Relaxed structures: SrPd2Ge2

In SrPd2Ge2, one Pd atom in 10 was replaced by Pt or Au. All runs used one cell of 25 atoms, in which the atoms and the lattice relaxed.

Pt substituting for Pd in SrPd2Ge2 (I4/mmm), 1 in 10, relaxed in r2SCAN (VASP):
{"group": "I-4", "cell": {"a": 9.827, "c": 10.32}, "sites": [["Ge", "4e", 0, 0, 0.1287], ["Ge", "8g", 0.0994, 0.3012, 0.3699], ["Ge", "8g", 0.0996, 0.3007, 0.6295], ["Pd", "2d", 0, 0.5, 0.75], ["Pd", "8g", 0.1006, 0.8005, 0.7503], ["Pd", "8g", 0.1007, 0.8017, 0.2504], ["Pt", "2c", 0, 0.5, 0.25], ["Sr", "2b", 0, 0, 0.5], ["Sr", "8g", 0.1001, 0.2998, 0.9999]]}

Pt substituting for Pd in SrPd2Ge2 (I4/mmm), 1 in 10, relaxed in PBEsol (VASP):
{"group": "I-4", "cell": {"a": 9.747, "c": 10.235}, "sites": [["Ge", "4e", 0, 0, 0.1281], ["Ge", "8g", 0.1, 0.3007, 0.3714], ["Ge", "8g", 0.1, 0.3005, 0.629], ["Pd", "2d", 0, 0.5, 0.75], ["Pd", "8g", 0.1, 0.8009, 0.2503], ["Pd", "8g", 0.1002, 0.8005, 0.7501], ["Pt", "2c", 0, 0.5, 0.25], ["Sr", "2b", 0, 0, 0.5], ["Sr", "8g", 0.1, 0.2998, 0.9998]]}

Au substituting for Pd in SrPd2Ge2 (I4/mmm), 1 in 10, relaxed in r2SCAN (VASP):
{"group": "I-4", "cell": {"a": 9.887, "c": 10.263}, "sites": [["Au", "2c", 0, 0.5, 0.25], ["Ge", "4e", 0, 0, 0.1291], ["Ge", "8g", 0.0995, 0.3017, 0.6278], ["Ge", "8g", 0.1017, 0.2935, 0.3706], ["Pd", "2d", 0, 0.5, 0.75], ["Pd", "8g", 0.0977, 0.7984, 0.7515], ["Pd", "8g", 0.1047, 0.8044, 0.2497], ["Sr", "2b", 0, 0, 0.5], ["Sr", "8g", 0.0994, 0.3005, 0.0016]]}

Au substituting for Pd in SrPd2Ge2 (I4/mmm), 1 in 10, relaxed in PBEsol (VASP):
{"group": "I-4", "cell": {"a": 9.805, "c": 10.191}, "sites": [["Au", "2c", 0, 0.5, 0.25], ["Ge", "4e", 0, 0, 0.1286], ["Ge", "8g", 0.0995, 0.302, 0.6267], ["Ge", "8g", 0.1015, 0.2929, 0.3706], ["Pd", "2d", 0, 0.5, 0.75], ["Pd", "8g", 0.097, 0.7978, 0.7517], ["Pd", "8g", 0.105, 0.8041, 0.2497], ["Sr", "2b", 0, 0, 0.5], ["Sr", "8g", 0.0995, 0.3003, 0.0016]]}
